Relaxed structures: CuInSe2

One point defect at a time was put into CuInSe2: In-on-Cu antisite; Se vacancy; Cu interstitial. The perfect cell has 32 atoms. Its lattice was held, and the atoms relaxed.

A neutral In-on-Cu antisite in CuInSe2 (I-42d), 32-atom cell, relaxed in PBE:
{"group": "I-4", "cell": {"a": 8.3, "c": 23.622}, "sites": [["Cu", "2b", 0, 0, 0.5], ["Cu", "2c", 0, 0.5, 0.25], ["Cu", "2d", 0, 0.5, 0.75], ["Cu", "8g", 0.2415, 0.7512, 0.6268], ["In", "2a", 0, 0, 0], ["In", "4e", 0, 0, 0.2474], ["In", "4f", 0, 0.5, 0.5054], ["In", "8g", 0.2393, 0.2457, 0.6299], ["Se", "8g", 0.0142, 0.744, 0.0697], ["Se", "8g", 0.0153, 0.7738, 0.5634], ["Se", "8g", 0.0176, 0.2694, 0.8124], ["Se", "8g", 0.0197, 0.2642, 0.3098]]}

A neutral Cu interstitial in CuInSe2 (I-42d), 32-atom cell, relaxed in PBE:
33
Lattice="0 5.8687 5.8687 0 -5.8687 5.8687 11.8108 0 5.8687" pbc="T T T"
Cu 2.955 -0.1 2.946
Se 4.5 1.321 4.165
Se 1.478 -1.329 4.435
In 3.154 2.903 5.812
In 2.94 -2.996 5.907
In 5.907 -0.092 5.898
Se 10.316 -1.497 7.183
Se 1.495 -4.728 7.326
Se 1.465 1.382 7.32
Se 7.348 1.589 7.37
Se 4.398 -1.514 7.56
Se 4.503 4.375 7.582
Cu 0.527 -0.697 8.15
Cu 5.889 -2.984 8.805
In 8.795 -0.085 8.821
Cu 2.893 -0.038 8.813
In 11.767 -2.94 8.856
In 11.786 2.648 8.862
Cu 5.896 2.861 8.861
Se 4.393 1.401 10.104
Se 7.33 -1.71 10.3
Se 1.41 -1.387 10.316
Se 7.389 4.13 10.314
Se 10.307 -4.472 10.462
Se 10.239 1.366 10.527
Cu 8.767 -3.085 11.677
Cu 11.78 -0.05 11.699
Cu 11.773 5.813 11.746
In 5.9 -0.019 11.77
Cu 8.848 2.909 11.802
Se 10.262 -1.595 13.058
Se 7.384 1.621 13.226
In 8.8 -0.066 14.696
